Relaxed structures: Li16TaNbP8O

One point defect at a time was put into Li16TaNbP8O: Li vacancy (site 3 of 8); Cu interstitial. The perfect cell has 27 atoms. Its lattice was held, and the atoms relaxed.

A neutral Li vacancy (site 3 of 8) in Li16TaNbP8O (R3), 27-atom cell, spin-polarized, relaxed in PBEsol (VASP):
{"group": "R3", "cell": {"a": 7.012, "c": 29.845}, "sites": [["Li", "3a", 0, 0, 0.0717], ["Li", "3a", 0, 0, 0.4118], ["Li", "3a", 0, 0, 0.5891], ["Li", "9b", 0.007, 0.7037, 0.0247], ["Li", "9b", 0.0097, 0.3614, 0.8061], ["Li", "9b", 0.0393, 0.6803, 0.5279], ["Li", "9b", 0.085, 0.4134, 0.6392], ["Nb", "3a", 0, 0, 0.7486], ["O", "3a", 0, 0, 0.0063], ["P", "3a", 0, 0, 0.3299], ["P", "3a", 0, 0, 0.6702], ["P", "9b", 0.0113, 0.3576, 0.8908], ["P", "9b", 0.0161, 0.6687, 0.4417], ["Ta", "3a", 0, 0, 0.2511]]}

A neutral Cu interstitial in Li16TaNbP8O (R3), 27-atom cell, relaxed in PBEsol (VASP):
28
Lattice="-3.5058 -6.0723 0 -7.0116 0 0 3.5058 2.0241 -9.9484" pbc="T T T"
P -0.03 0.071 -9.841
Li -2.208 -3.936 -9.305
Li -5.949 -2.101 -9.267
Li -2.441 0.092 -9.241
Li -7.057 -4.024 -8.038
Li -3.514 -1.979 -7.562
Ta -0.01 0.095 -7.475
P -2.256 -4.06 -6.7
P -6.074 -1.969 -6.706
P -2.28 0.136 -6.678
Cu -1.359 -1.899 -5.913
Li -4.599 -3.817 -5.838
Li -4.611 -0.11 -5.831
Li -7.078 -3.942 -5.262
Li -2.544 -4.03 -4.152
Li -5.887 -1.765 -4.139
Li -2.256 -0.057 -4.144
P -1.17 -2.098 -3.388
P -4.867 -3.96 -3.276
P -4.669 0.174 -3.262
Nb -7.073 -3.974 -2.407
Li -3.537 -1.953 -2.383
Li -0.065 0.063 -2.172
Li -4.559 -4.192 -0.684
Li -1.086 -1.704 -0.669
Li -5.012 0.028 -0.658
O -3.584 -5.988 -0.083
P -7.077 -3.974 -0.044
